Relaxed structures: WRh3

The amount of Ga in WRh3 was varied, by putting it in place of one W atom in cells of 48, 24 and 16 atoms. In each cell the atoms and the lattice relaxed.

Ga substituting for W in WRh3 (P63/mmc), 8.33% Ga, relaxed in r2SCAN (our DFT code):
{"group": "P-62m", "cell": {"a": 9.452, "c": 8.697}, "sites": [["Ga", "1b", 0, 0, 0.5], ["Rh", "3f", 0, 0.5007, 0], ["Rh", "3g", 0, 0.4997, 0.5], ["Rh", "6i", 0, 0.1675, 0.2476], ["Rh", "6j", 0.1667, 0.3339, 0], ["Rh", "6k", 0.1678, 0.8314, 0.5], ["Rh", "12l", 0.1667, 0.5003, 0.2494], ["W", "1a", 0, 0, 0], ["W", "2c", "1/3", "2/3", 0], ["W", "2d", "1/3", "2/3", 0.5], ["W", "6i", 0, 0.6672, 0.2506]]}

Ga substituting for W in WRh3 (P63/mmc), 8.33% Ga, relaxed in PBEsol (our DFT code):
{"group": "P-62m", "cell": {"a": 9.408, "c": 8.666}, "sites": [["Ga", "1a", 0, 0, 0], ["Rh", "3f", 0, 0.5005, 0], ["Rh", "3g", 0, 0.4995, 0.5], ["Rh", "6i", 0, 0.8323, 0.2523], ["Rh", "6j", 0.168, 0.3363, 0], ["Rh", "6k", 0.1665, 0.8326, 0.5], ["Rh", "12l", 0.1665, 0.6664, 0.2505], ["W", "1b", 0, 0, 0.5], ["W", "2c", "1/3", "2/3", 0], ["W", "2d", "1/3", "2/3", 0.5], ["W", "6i", 0, 0.3327, 0.2494]]}

Ga substituting for W in WRh3 (P63/mmc), 8.33% Ga, relaxed in r2SCAN+SOC (our DFT code):
{"group": "P-62m", "cell": {"a": 9.453, "c": 8.698}, "sites": [["Ga", "1b", 0, 0, 0.5], ["Rh", "3f", 0, 0.5007, 0], ["Rh", "3g", 0, 0.4997, 0.5], ["Rh", "6i", 0, 0.1675, 0.2477], ["Rh", "6j", 0.1668, 0.3339, 0], ["Rh", "6k", 0.1678, 0.8314, 0.5], ["Rh", "12l", 0.1668, 0.5004, 0.2494], ["W", "1a", 0, 0, 0], ["W", "2c", "1/3", "2/3", 0], ["W", "2d", "1/3", "2/3", 0.5], ["W", "6i", 0, 0.6672, 0.2507]]}

Ga substituting for W in WRh3 (P63/mmc), 8.33% Ga, relaxed in HSE06 (our DFT code):
{"group": "P-62m", "cell": {"a": 9.403, "c": 8.652}, "sites": [["Ga", "1b", 0, 0, 0.5], ["Rh", "3f", 0, 0.5007, 0], ["Rh", "3g", 0, 0.4997, 0.5], ["Rh", "6i", 0, 0.1677, 0.2471], ["Rh", "6j", 0.1668, 0.3339, 0], ["Rh", "6k", 0.1679, 0.8313, 0.5], ["Rh", "12l", 0.1668, 0.5003, 0.2493], ["W", "1a", 0, 0, 0], ["W", "2c", "1/3", "2/3", 0], ["W", "2d", "1/3", "2/3", 0.5], ["W", "6i", 0, 0.6671, 0.2509]]}

Ga substituting for W in WRh3 (P63/mmc), 16.7% Ga, relaxed in r2SCAN (our DFT code):
{"group": "R32", "cell": {"a": 9.441, "c": 13.056}, "sites": [["Ga", "3b", 0, 0, 0.5], ["Rh", "9d", 0, 0.8331, 0], ["Rh", "9e", 0, 0.5013, 0.5], ["Rh", "18f", 0.0004, 0.8326, 0.6675], ["Rh", "18f", 0.0029, 0.5012, 0.8335], ["W", "6c", 0, 0, 0.1691], ["W", "9d", 0, 0.3329, 0]]}

Ga substituting for W in WRh3 (P63/mmc), 16.7% Ga, relaxed in PBEsol (our DFT code):
{"group": "R32", "cell": {"a": 9.397, "c": 13.009}, "sites": [["Ga", "3a", 0, 0, 0], ["Rh", "9d", 0, 0.5014, 0], ["Rh", "9e", 0, 0.8329, 0.5], ["Rh", "18f", 0.0003, 0.8323, 0.1675], ["Rh", "18f", 0.0027, 0.5013, 0.3334], ["W", "6c", 0, 0, 0.331], ["W", "9e", 0, 0.333, 0.5]]}

Ga substituting for W in WRh3 (P63/mmc), 16.7% Ga, relaxed in r2SCAN+SOC (our DFT code):
{"group": "R32", "cell": {"a": 9.442, "c": 13.057}, "sites": [["Ga", "3b", 0, 0, 0.5], ["Rh", "9d", 0, 0.8332, 0], ["Rh", "9e", 0, 0.5012, 0.5], ["Rh", "18f", 0.0004, 0.8327, 0.6675], ["Rh", "18f", 0.0029, 0.5011, 0.8335], ["W", "6c", 0, 0, 0.1691], ["W", "9d", 0, 0.3329, 0]]}

Ga substituting for W in WRh3 (P63/mmc), 16.7% Ga, relaxed in HSE06 (our DFT code):
{"group": "R32", "cell": {"a": 9.391, "c": 12.996}, "sites": [["Ga", "3b", 0, 0, 0.5], ["Rh", "9d", 0, 0.833, 0], ["Rh", "9e", 0, 0.5013, 0.5], ["Rh", "18f", 0.0005, 0.8324, 0.6678], ["Rh", "18f", 0.003, 0.5014, 0.8335], ["W", "6c", 0, 0, 0.1691], ["W", "9d", 0, 0.3329, 0]]}

Ga substituting for W in WRh3 (P63/mmc), 25% Ga, relaxed in r2SCAN (our DFT code):
{"group": "P-6m2", "cell": {"a": 5.45, "c": 8.699}, "sites": [["Ga", "1a", 0, 0, 0], ["Rh", "3j", 0, 0.5, 0], ["Rh", "3k", 0.5003, 0.0007, 0.5], ["Rh", "6n", 0.3351, 0.1676, 0.2525], ["W", "1b", 0, 0, 0.5], ["W", "2h", "1/3", "2/3", 0.2486]]}

Ga substituting for W in WRh3 (P63/mmc), 25% Ga, relaxed in PBEsol (our DFT code):
{"group": "P-6m2", "cell": {"a": 5.424, "c": 8.67}, "sites": [["Ga", "1a", 0, 0, 0], ["Rh", "3j", 0.5002, 0.0005, 0], ["Rh", "3k", 0.5006, 0.0011, 0.5], ["Rh", "6n", 0.3356, 0.1678, 0.2523], ["W", "1b", 0, 0, 0.5], ["W", "2h", "1/3", "2/3", 0.2486]]}

Ga substituting for W in WRh3 (P63/mmc), 25% Ga, relaxed in LDA (GPAW):
{"group": "P-6m2", "cell": {"a": 5.394, "c": 8.619}, "sites": [["Ga", "1a", 0, 0, 0], ["Rh", "3j", 0.5002, 0.0004, 0], ["Rh", "3k", 0.5005, 0.001, 0.5], ["Rh", "6n", 0.3356, 0.1678, 0.2523], ["W", "1b", 0, 0, 0.5], ["W", "2h", "1/3", "2/3", 0.2485]]}

Ga substituting for W in WRh3 (P63/mmc), 25% Ga, relaxed in r2SCAN+SOC (our DFT code):
{"group": "P-6m2", "cell": {"a": 5.45, "c": 8.7}, "sites": [["Ga", "1a", 0, 0, 0], ["Rh", "3j", 0.0001, 0.5001, 0], ["Rh", "3k", 0.5003, 0.0006, 0.5], ["Rh", "6n", 0.335, 0.1675, 0.2524], ["W", "1b", 0, 0, 0.5], ["W", "2h", "1/3", "2/3", 0.2486]]}

Ga substituting for W in WRh3 (P63/mmc), 25% Ga, relaxed in HSE06 (our DFT code):
{"group": "P-6m2", "cell": {"a": 5.417, "c": 8.67}, "sites": [["Ga", "1a", 0, 0, 0], ["Rh", "3j", 0.5005, 0.001, 0], ["Rh", "3k", 0.5004, 0.0008, 0.5], ["Rh", "6n", 0.336, 0.168, 0.2531], ["W", "1b", 0, 0, 0.5], ["W", "2h", "1/3", "2/3", 0.247]]}
